Relaxed structures: In12Ga3SiN14

A second Si atom was put on N sites at different distances from the first, in Si-doped In4GaN5. All runs used one cell of 30 atoms, in which the atoms and the lattice relaxed.

In12Ga3SiN14 (I-4), spin-polarized, relaxed in r2SCAN:
{"group": "I-4", "cell": {"a": 7.862, "c": 14.811}, "sites": [["Ga", "2b", 0, 0, 0.5], ["Ga", "4e", 0, 0, 0.1665], ["In", "8g", 0.0956, 0.2989, 0.9966], ["In", "8g", 0.1125, 0.3022, 0.3343], ["In", "8g", 0.1165, 0.2637, 0.6591], ["N", "4f", 0, 0.5, 0.0822], ["N", "8g", 0.0727, 0.809, 0.2434], ["N", "8g", 0.096, 0.8169, 0.5741], ["N", "8g", 0.0974, 0.8186, 0.9123], ["Si", "2d", 0, 0.5, 0.75]]}

In12Ga3SiN14 (I-4), spin-polarized, relaxed in PBEsol:
{"group": "I-4", "cell": {"a": 7.838, "c": 14.802}, "sites": [["Ga", "2b", 0, 0, 0.5], ["Ga", "4e", 0, 0, 0.1666], ["In", "8g", 0.095, 0.299, 0.9965], ["In", "8g", 0.112, 0.3018, 0.3341], ["In", "8g", 0.1158, 0.2652, 0.658], ["N", "4f", 0, 0.5, 0.0824], ["N", "8g", 0.0747, 0.8094, 0.2438], ["N", "8g", 0.0967, 0.8167, 0.574], ["N", "8g", 0.0978, 0.8192, 0.9124], ["Si", "2d", 0, 0.5, 0.75]]}

In12Ga3SiN14 (I-4), spin-polarized, relaxed in r2SCAN+D4:
{"group": "I-4", "cell": {"a": 7.84, "c": 14.768}, "sites": [["Ga", "2b", 0, 0, 0.5], ["Ga", "4e", 0, 0, 0.1664], ["In", "8g", 0.0955, 0.299, 0.9965], ["In", "8g", 0.1127, 0.3022, 0.3343], ["In", "8g", 0.1166, 0.2636, 0.659], ["N", "4f", 0, 0.5, 0.0822], ["N", "8g", 0.0725, 0.809, 0.2434], ["N", "8g", 0.0961, 0.8168, 0.5741], ["N", "8g", 0.0974, 0.8187, 0.9123], ["Si", "2d", 0, 0.5, 0.75]]}

In12Ga3Si2N13 (P1), close pair, relaxed in r2SCAN:
30
Lattice="-8.0194 0.0698 -0.0362 0.0695 -7.8663 -0.2139 -4.0104 4.1699 7.5309" pbc="T T T"
In -6.943 -5.42 -0.152
Ga -4.102 -3.676 0.093
Si -4.014 0.468 0.867
N -2.477 -3.117 1.089
N -8.444 -6.249 1.201
N -5.585 -4.361 1.174
N -7.44 -1.349 1.263
In -1.582 -4.741 2.256
In -3.056 -1.455 2.358
In -4.855 -5.961 2.491
In -6.458 -2.889 2.45
Ga -7.941 0.125 2.549
N -8.069 -3.851 3.534
N -4.688 -2.269 3.604
N -9.508 -0.521 3.561
N -3.16 -5.239 3.663
N -6.527 0.827 3.772
Ga -3.953 -3.775 4.683
In -8.975 -2.284 4.726
In -5.456 -0.713 4.935
In -10.346 1.001 4.9
In -7.268 2.499 5.043
N -10.722 -2.919 5.904
N -5.422 3.223 5.99
N -3.907 0.166 6.186
N -8.862 1.753 6.308
Si -7.429 -1.5 6.539
In -5.541 -3.133 7.252
In -9.909 3.376 7.347
In -4.801 1.687 7.418

In12Ga3Si2N13 (P1), close pair, relaxed in PBEsol:
30
Lattice="-8.0067 0.0713 -0.033 0.0712 -7.8481 -0.211 -4.0079 4.1588 7.5095" pbc="T T T"
In -6.929 -5.409 -0.148
Ga -4.098 -3.656 0.103
Si -4.009 0.47 0.86
N -2.47 -3.108 1.088
N -8.43 -6.233 1.202
N -5.574 -4.357 1.178
N -7.428 -1.347 1.264
In -1.581 -4.734 2.245
In -6.449 -2.884 2.448
In -3.051 -1.445 2.351
In -4.85 -5.952 2.493
Ga -7.928 0.123 2.546
N -8.058 -3.844 3.526
N -4.681 -2.259 3.591
N -9.494 -0.519 3.56
N -3.152 -5.232 3.651
N -6.517 0.823 3.769
Ga -3.948 -3.764 4.666
In -8.963 -2.282 4.714
In -5.448 -0.714 4.926
In -10.333 0.998 4.892
In -7.26 2.495 5.031
N -10.703 -2.91 5.893
N -5.415 3.211 5.968
N -3.902 0.164 6.173
N -8.852 1.755 6.296
Si -7.421 -1.488 6.525
In -5.535 -3.126 7.229
In -9.905 3.368 7.329
In -4.796 1.683 7.398

In12Ga3Si2N13 (P1), close pair, relaxed in r2SCAN+D4:
30
Lattice="-7.9939 0.0685 -0.036 0.0682 -7.8434 -0.2151 -3.9972 4.1589 7.5088" pbc="T T T"
In -6.917 -5.406 -0.152
Ga -4.089 -3.664 0.093
Si -4 0.468 0.862
N -2.47 -3.107 1.085
N -8.416 -6.23 1.196
N -5.567 -4.348 1.172
N -7.42 -1.344 1.259
In -1.577 -4.728 2.244
In -3.047 -1.447 2.348
In -6.439 -2.879 2.444
In -4.842 -5.946 2.485
Ga -7.915 0.124 2.542
N -8.045 -3.841 3.522
N -3.149 -5.224 3.649
N -4.674 -2.26 3.591
N -9.479 -0.519 3.55
N -6.507 0.822 3.764
Ga -3.942 -3.763 4.664
In -8.948 -2.278 4.711
In -5.44 -0.712 4.923
In -10.313 0.997 4.884
In -7.245 2.492 5.029
N -10.691 -2.91 5.887
N -5.405 3.212 5.969
N -3.894 0.165 6.168
N -8.835 1.748 6.29
Si -7.405 -1.495 6.519
In -5.519 -3.124 7.228
In -9.879 3.366 7.326
In -4.785 1.681 7.395

In12Ga3Si2N13 (C2), far pair, spin-polarized, relaxed in r2SCAN:
{"group": "C2", "cell": {"a": 11.198, "b": 15.185, "c": 7.918, "beta": 135.0}, "sites": [["Ga", "2a", 0, 0.1662, 0], ["Ga", "2a", 0, 0.5004, 0], ["Ga", "2a", 0, 0.8333, 0], ["In", "4c", 0.1014, 0.6699, 0.4056], ["In", "4c", 0.1062, 0.0145, 0.3807], ["In", "4c", 0.127, 0.3427, 0.3952], ["In", "4c", 0.1959, 0.4968, 0.7973], ["In", "4c", 0.2257, 0.1522, 0.832], ["In", "4c", 0.2318, 0.824, 0.8587], ["N", "2b", 0, 0.5833, 0.5], ["N", "4c", 0.0805, 0.4266, 0.8945], ["N", "4c", 0.089, 0.7532, 0.9095], ["N", "4c", 0.104, 0.0895, 0.929], ["N", "4c", 0.1749, 0.5772, 0.2789], ["N", "4c", 0.1794, 0.9135, 0.2685], ["N", "4c", 0.1859, 0.2401, 0.2665], ["Si", "2b", 0, 0.2543, 0.5], ["Si", "2b", 0, 0.9123, 0.5]]}

In12Ga3Si2N13 (C2), far pair, spin-polarized, relaxed in PBEsol:
{"group": "C2", "cell": {"a": 11.176, "b": 15.128, "c": 7.902, "beta": 134.98}, "sites": [["Ga", "2a", 0, 0.1662, 0], ["Ga", "2a", 0, 0.5005, 0], ["Ga", "2a", 0, 0.8333, 0], ["In", "4c", 0.1023, 0.9973, 0.4066], ["In", "4c", 0.1049, 0.6531, 0.3785], ["In", "4c", 0.1289, 0.3229, 0.3972], ["In", "4c", 0.1957, 0.1694, 0.798], ["In", "4c", 0.2266, 0.5135, 0.8315], ["In", "4c", 0.2319, 0.8437, 0.8607], ["N", "2b", 0, 0.0833, 0.5], ["N", "4c", 0.0816, 0.2407, 0.8958], ["N", "4c", 0.0861, 0.9139, 0.9055], ["N", "4c", 0.1044, 0.5765, 0.9289], ["N", "4c", 0.1754, 0.0902, 0.2798], ["N", "4c", 0.1805, 0.7527, 0.2667], ["N", "4c", 0.1857, 0.426, 0.2674], ["Si", "2b", 0, 0.4128, 0.5], ["Si", "2b", 0, 0.754, 0.5]]}

In12Ga3Si2N13 (C2), far pair, spin-polarized, relaxed in r2SCAN+D4:
{"group": "C2", "cell": {"a": 11.159, "b": 15.147, "c": 7.889, "beta": 134.98}, "sites": [["Ga", "2a", 0, 0.1667, 0], ["Ga", "2a", 0, 0.5, 0], ["Ga", "2a", 0, 0.8333, 0], ["In", "4c", 0.1013, 0.0033, 0.7971], ["In", "4c", 0.1055, 0.3482, 0.8315], ["In", "4c", 0.1277, 0.676, 0.859], ["In", "4c", 0.1958, 0.83, 0.5946], ["In", "4c", 0.2263, 0.4852, 0.6208], ["In", "4c", 0.2314, 0.1573, 0.6038], ["N", "2b", 0, 0.9167, 0.5], ["N", "4c", 0.0805, 0.7596, 0.267], ["N", "4c", 0.0893, 0.0863, 0.2681], ["N", "4c", 0.1045, 0.4233, 0.2793], ["N", "4c", 0.1746, 0.91, 0.07], ["N", "4c", 0.1787, 0.2471, 0.0893], ["N", "4c", 0.1864, 0.5736, 0.1058], ["Si", "2b", 0, 0.2458, 0.5], ["Si", "2b", 0, 0.5874, 0.5]]}
